Tetragonal Au2Sn3Pb from first principles

Au2Sn3Pb was modelled from CuSn2 (R-3m) by replacing 25% of the Sn by Pb in an ordered pattern, then replacing Cu by Au, then rearranging the Sn and Pb atoms into a pattern of space group P42/mcm.

How was it computed?
We optimised the atoms and lattice with plane-wave r2SCAN in our DFT code, keeping the symmetry. For comparison we relaxed it with PBEsol (our DFT code) and the machine-learned potential PET-OMat-S.

Computing times, on virtual CPUs of a shared AMD EPYC server
Method | k-points | One run
r2SCAN (our DFT code) | 5×5×5 | 57 s on 1 CPU
r2SCAN (GPAW) | 5×5×5 | not given
PBEsol (our DFT code) | 5×5×5 | 32 s on 1 CPU
LAK (VASP) | 5×5×5 | not given
HSE06 (our DFT code) | 5×5×5 | 52 s on 8 CPUs
PET-OMat-S | n/a | under 1 s on 1 CPU
One run is the wall time to compute the 12-atom cell from scratch, at fixed geometry with those k-points, plus any analysis of its bands, orbitals and charges, which differs between methods.

The density of states is a broadened average over interpolated bands, and can be 20% or more from the value at the Fermi level itself. The k-mesh alone can make changes of about 3% in the density of states, so its trend here is hardly resolved. A review of the runs doubts the density of states from PBEsol (our DFT code), GAM (VASP), r2SCAN (our DFT code), LAK (VASP) and HSE06 (our DFT code), as the k-mesh, or the interpolation on it, may be too coarse.

Where are the atoms?
The crystal is tetragonal (P42/mcm). Its primitive cell in POSCAR format:
Au2Sn3Pb
1.0
-4.7485 -2.7415 3.8771
-4.8215 2.7837 -3.9368
0 -5.5674 -3.9368
Au Sn Pb
4 6 2
Direct
0 0.9867 0.0133
0 0.5133 0.4867
0.5 0.9867 0.4867
0.5 0.5133 0.0133
0.25 0.75 0.75
0.25 0.25 0.25
0.75 0.75 0.25
0.75 0.25 0.25
0.75 0.75 0.75
0.25 0.75 0.25
0.75 0.25 0.75
0.25 0.25 0.75

What does the calculation predict?
Property | r2SCAN | PBEsol | PET-OMat-S
Formation energy (eV/atom) | −0.031 | −0.110 | −0.126
Volume per atom (Å³) | 26.02 | 25.45 | 26.96
Bulk modulus (GPa) | n/a | n/a | 54
Density of states within 0.4 eV of E_F (states/eV per atom) | 0.54 | 0.56 | n/a

It has no band gap in r2SCAN. It has none in HSE06 either. With 7×7×7 k-points in place of 5×5×5, r2SCAN gives a density of states within 0.4 eV of E_F of 0.46 states/eV per atom. GAM in the program VASP disagrees on the volume per atom, giving 28.90 Å³.

What is known of its stability?
At 0 K, PET-OMat-S finds no imaginary vibration at the zone centre.